Relaxed structures: Sn2S3Se

In Sn2S3Se, one S atom in 12 (site 3 of 3) was replaced by P, Br or I. All runs used one cell of 24 atoms, in which the atoms and the lattice relaxed.

P substituting for S (site 3 of 3) in Sn2S3Se (P3m1), 1 in 12, spin-polarized, relaxed in PBE+D3(BJ) (VASP):
{"group": "P3m1", "cell": {"a": 7.495, "c": 11.152}, "sites": [["P", "1a", 0, 0, 0.8622], ["S", "1a", 0, 0, 0.366], ["S", "1b", "1/3", "2/3", 0.1228], ["S", "3d", 0.3331, 0.1665, 0.1298], ["S", "3d", 0.5013, 0.0026, 0.3674], ["S", "3d", 0.5027, 0.0054, 0.8691], ["Se", "1b", "1/3", "2/3", 0.6407], ["Se", "3d", 0.3281, 0.1641, 0.6443], ["Sn", "1c", "2/3", "1/3", 0.0039], ["Sn", "1c", "2/3", "1/3", 0.5], ["Sn", "3d", 0.1655, 0.331, 0.9941], ["Sn", "3d", 0.1664, 0.3329, 0.4968]]}

Br substituting for S (site 3 of 3) in Sn2S3Se (P3m1), 1 in 12, relaxed in PBE+D3(BJ) (VASP):
{"group": "P3m1", "cell": {"a": 7.464, "c": 11.891}, "sites": [["Br", "1a", 0, 0, 0.8614], ["S", "1a", 0, 0, 0.3666], ["S", "1b", "1/3", "2/3", 0.1402], ["S", "3d", 0.0002, 0.5001, 0.3657], ["S", "3d", 0.0034, 0.5017, 0.8826], ["S", "3d", 0.3321, 0.1661, 0.1277], ["Se", "1b", "1/3", "2/3", 0.6268], ["Se", "3d", 0.3356, 0.1678, 0.6259], ["Sn", "1c", "2/3", "1/3", 0.0024], ["Sn", "1c", "2/3", "1/3", 0.488], ["Sn", "3d", 0.1667, 0.3334, 0.4899], ["Sn", "3d", 0.1735, 0.347, 0.0131]]}

I substituting for S (site 3 of 3) in Sn2S3Se (P3m1), 1 in 12, relaxed in PBE+D3(BJ) (VASP):
{"group": "P3m1", "cell": {"a": 7.48, "c": 12.09}, "sites": [["I", "1a", 0, 0, 0.8502], ["S", "1a", 0, 0, 0.3664], ["S", "1b", "1/3", "2/3", 0.1423], ["S", "3d", 0.0023, 0.5011, 0.3641], ["S", "3d", 0.0037, 0.5019, 0.8902], ["S", "3d", 0.3333, 0.1666, 0.131], ["Se", "1b", "1/3", "2/3", 0.6222], ["Se", "3d", 0.339, 0.1695, 0.6196], ["Sn", "1c", "2/3", "1/3", 0.0072], ["Sn", "1c", "2/3", "1/3", 0.4814], ["Sn", "3d", 0.1668, 0.3336, 0.4873], ["Sn", "3d", 0.1733, 0.3465, 0.0179]]}
